Monoclinic Fe2SnAs from first principles

Fe2SnAs was modelled from Fe2GaAs (P21; itself made from CoSi by substitution) by replacing Ga by Sn.

How was it computed?
Structure relaxed by PBEsol in the program VASP. Also run on that structure: r2SCAN (VASP). Relaxed separately: the machine-learned potential SevenNet-l3i5.

Computing times, on virtual CPUs of a shared server
Method | k-points | One run
PBEsol (VASP) | 8×8×8 | 6 min on 12 CPUs
r2SCAN (VASP) | 8×8×8 | 30 min on 12 CPUs
SevenNet-l3i5 | n/a | under 1 s on 1 CPU
One run is the wall time to compute the 8-atom cell from scratch, at fixed geometry with those k-points, plus any analysis of its bands, orbitals and charges, which differs between methods.

The density of states is a broadened average over interpolated bands, and can be 20% or more from the value at the Fermi level itself. The orbitals' densities at the program's own Fermi level add up to more than the PBEsol density of states. Two such values in three are over 10% too low, and some by half. The spins were started parallel, and another order may lie lower.

Where are the atoms?
The crystal is monoclinic (P21). Its primitive cell in extended XYZ format, in Å:
8
Lattice="4.7296 0 0.1344 0 4.784 0 0.1312 0 4.9721" pbc="T T T"
Fe 4.078 2.959 0.64
Fe 3.03 1.778 3.359
Fe 1.831 4.17 1.748
Fe 0.783 0.567 4.467
Sn 0.851 1.665 2.102
Sn 4.01 4.057 3.005
As 1.654 3.166 4.645
As 3.207 0.774 0.462

What does the calculation predict?
Property | Method and value
Formation energy (eV/atom) | PBEsol gives 0.028, SevenNet-l3i5 gives 0.034
Spin moment per atom (μB) | PBEsol gives 0.28, r2SCAN gives 0.75
Volume per atom (Å³) | PBEsol gives 14.05, SevenNet-l3i5 gives 14.37
Bulk modulus (GPa) | SevenNet-l3i5 gives 80
Density of states at E_F (states/eV per atom) | PBEsol gives 0.57, r2SCAN gives 0.45

It has no band gap in PBEsol, and the states at the Fermi level are mainly Fe d. Local-orbital AM05 in the program SIESTA disagrees on the density of states at E_F, giving 0.82 states/eV per atom.

What is known of its stability?
At 0 K, SevenNet-l3i5 finds no imaginary vibration in a supercell of 64 atoms. In PBEsol it is unstable against its elements.